Relaxed structures: In2Al2P3Bi

One point defect at a time was put into In2Al2P3Bi: Al-on-In antisite (next to 1 Bi and 3 P); Bi-on-In antisite (next to 1 Bi and 3 P); H interstitial. The perfect cell has 32 atoms. Its lattice was held, and the atoms relaxed.

In2Al2P3Bi (Pm), relaxed in r2SCAN+D4:
{"group": "Pm", "cell": {"a": 5.886, "b": 4.159, "c": 8.285, "beta": 90.42}, "sites": [["Al", "1a", 0.8008, 0, 0.7542], ["Al", "1b", 0.2323, 0.5, 0.0159], ["Bi", "1b", 0.5181, 0.5, 0.7642], ["In", "1a", 0.7329, 0, 0.241], ["In", "1b", 0.2348, 0.5, 0.4873], ["P", "1a", 0.0176, 0, 0.0012], ["P", "1a", 0.9828, 0, 0.4985], ["P", "1b", 0.4806, 0.5, 0.2376]]}

A neutral Al-on-In antisite (next to 1 Bi and 3 P) in In2Al2P3Bi (Pm), 32-atom cell, relaxed in r2SCAN:
32
Lattice="-5.8805 0 8.2933 5.91 -8.3401 0.0208 5.91 8.3401 0.0208" pbc="T T T"
P 5.815 -4.163 0.04
P 5.815 -0.008 0.04
P 11.727 -0.007 0.042
P 5.817 4.177 0.021
Al 4.534 -6.255 0.144
Al 4.522 -2.085 0.119
Al 4.534 2.085 0.144
Al 4.543 6.255 0.186
P 3.071 -6.246 1.99
In 1.565 -4.156 2.025
P 3.077 -2.085 1.975
In 1.565 -0.014 2.025
P 3.071 2.076 1.99
In 1.606 4.183 2.032
In 7.516 -0.013 2.053
P 3.161 6.255 2.101
Al -1.341 -2.085 4.006
P 0.035 -4.054 4.141
In 4.538 -2.085 4.064
P 0.035 -0.116 4.141
In -1.38 2.05 4.055
In 4.53 2.12 4.075
P 6.021 0.019 4.172
P 0.111 4.151 4.151
Bi 2.961 6.255 6.23
Al 1.172 -4.137 6.263
Al 1.172 -0.033 6.263
Al 7.136 -0.025 6.288
Al 1.227 4.195 6.267
Bi 2.846 -6.237 6.36
Bi 2.884 -2.085 6.382
Bi 2.846 2.067 6.36

A neutral Al-on-In antisite (next to 1 Bi and 3 P) in In2Al2P3Bi (Pm), 32-atom cell, relaxed in PBEsol:
32
Lattice="-5.8547 0 8.264 5.885 -8.3132 0.0215 5.885 8.3132 0.0215" pbc="T T T"
P 5.794 -4.149 0.049
P 5.794 -0.008 0.049
P 5.795 4.164 0.029
Al 4.509 -2.078 0.125
P 11.68 -0.007 0.051
Al 4.523 -6.235 0.15
Al 4.523 2.079 0.15
Al 4.528 6.235 0.191
P 3.055 -6.226 1.988
In 1.562 -4.144 2.017
P 3.059 -2.078 1.972
In 1.562 -0.012 2.017
In 7.486 -0.011 2.045
P 3.055 2.069 1.988
In 1.601 4.168 2.024
P 3.135 6.235 2.093
Al -1.335 -2.078 3.983
In 4.523 -2.078 4.044
In -1.375 2.044 4.04
P 0.034 -4.046 4.115
P 0.034 -0.11 4.115
In 4.51 2.113 4.061
P 0.107 4.137 4.129
P 5.992 0.019 4.15
Al 1.16 -4.122 6.237
Al 1.16 -0.035 6.237
Al 1.217 4.184 6.245
Bi 2.956 6.235 6.208
Bi 2.836 -6.216 6.343
Al 7.102 -0.027 6.266
Bi 2.836 2.059 6.343
Bi 2.878 -2.078 6.359

A neutral Bi-on-In antisite (next to 1 Bi and 3 P) in In2Al2P3Bi (Pm), 32-atom cell, relaxed in r2SCAN:
32
Lattice="-5.8805 0 8.2933 5.91 -8.3401 0.0208 5.91 8.3401 0.0208" pbc="T T T"
P 5.789 -4.183 0.028
P 5.789 0.013 0.028
P 5.8 4.178 0.036
P 11.71 -0.008 0.056
Al 4.508 6.255 0.112
Al 4.547 -6.262 0.158
Al 4.546 -2.085 0.159
Al 4.547 2.092 0.158
P 8.856 -2.085 1.875
P 3.087 -6.272 1.984
In 1.603 -4.195 1.998
P 3.064 -2.085 1.977
In 1.603 0.025 1.998
In 7.454 0.023 2.024
P 3.087 2.102 1.984
In 1.544 4.147 2.003
Bi -1.292 -2.085 3.985
In 4.515 -6.193 4.078
In 4.517 -2.085 4.06
In 4.515 2.023 4.078
P 0.108 4.203 4.149
P 0.239 -4.386 4.177
P 6.018 -0.033 4.169
P 0.239 0.216 4.177
Al 1.225 -4.216 6.31
Bi 2.841 -2.085 6.335
Al 1.225 0.046 6.31
Al 7.087 0.014 6.296
Al 1.177 4.156 6.275
Bi -3.017 2.06 6.37
Bi 2.893 2.11 6.39
Bi 2.819 6.255 6.427

A neutral Bi-on-In antisite (next to 1 Bi and 3 P) in In2Al2P3Bi (Pm), 32-atom cell, relaxed in PBEsol:
32
Lattice="-5.8547 0 8.264 5.885 -8.3132 0.0215 5.885 8.3132 0.0215" pbc="T T T"
P 5.768 -4.168 0.037
P 5.768 0.011 0.037
P 5.78 4.163 0.042
P 11.665 -0.007 0.063
Al 4.504 6.235 0.122
Al 4.536 -6.242 0.163
Al 4.533 -2.078 0.165
Al 4.536 2.086 0.163
P 8.826 -2.078 1.883
P 3.066 -6.251 1.977
In 1.599 -4.179 1.985
P 3.047 -2.078 1.974
In 1.599 0.022 1.985
In 7.427 0.021 2.018
P 3.066 2.095 1.977
In 1.543 4.136 1.996
Bi -1.284 -2.078 3.982
In 4.495 -2.078 4.046
In 4.494 -6.174 4.055
P 0.236 -4.37 4.15
P 5.986 -0.032 4.143
P 0.236 0.213 4.15
In 4.494 2.017 4.055
P 0.102 4.189 4.122
Al 1.162 4.139 6.248
Al 1.213 -4.201 6.286
Bi 2.833 -2.078 6.324
Al 1.213 0.045 6.286
Al 7.047 0.018 6.269
Bi -2.999 2.053 6.346
Bi 2.886 2.104 6.367
Bi 2.801 6.235 6.415

A neutral Bi-on-In antisite (next to 1 Bi and 3 P) in In2Al2P3Bi (Pm), 32-atom cell, relaxed in r2SCAN+D4:
32
Lattice="-5.8555 0 8.2638 5.8857 -8.3182 0.0214 5.8857 8.3182 0.0214" pbc="T T T"
P 5.764 -4.172 0.031
P 5.764 0.012 0.031
P 5.776 4.168 0.037
P 11.662 -0.009 0.059
Al 4.491 6.239 0.112
Al 4.532 -6.247 0.159
Al 4.529 -2.08 0.158
Al 4.532 2.088 0.159
P 8.815 -2.08 1.868
P 3.074 -6.256 1.977
In 1.597 -4.184 1.991
P 3.049 -2.08 1.968
In 1.597 0.025 1.991
In 7.424 0.024 2.019
P 3.074 2.096 1.977
In 1.538 4.135 1.997
Bi -1.28 -2.08 3.964
In 4.497 -2.08 4.043
In 4.494 -6.175 4.065
In 4.494 2.016 4.065
P 0.107 4.193 4.134
P 0.24 -4.379 4.162
P 5.993 -0.034 4.155
P 0.24 0.22 4.162
Al 1.219 -4.204 6.289
Bi 2.83 -2.08 6.314
Al 1.219 0.045 6.289
Al 7.059 0.013 6.274
Al 1.174 4.146 6.253
Bi -3.005 2.055 6.351
Bi 2.881 2.104 6.373
Bi 2.813 6.239 6.399
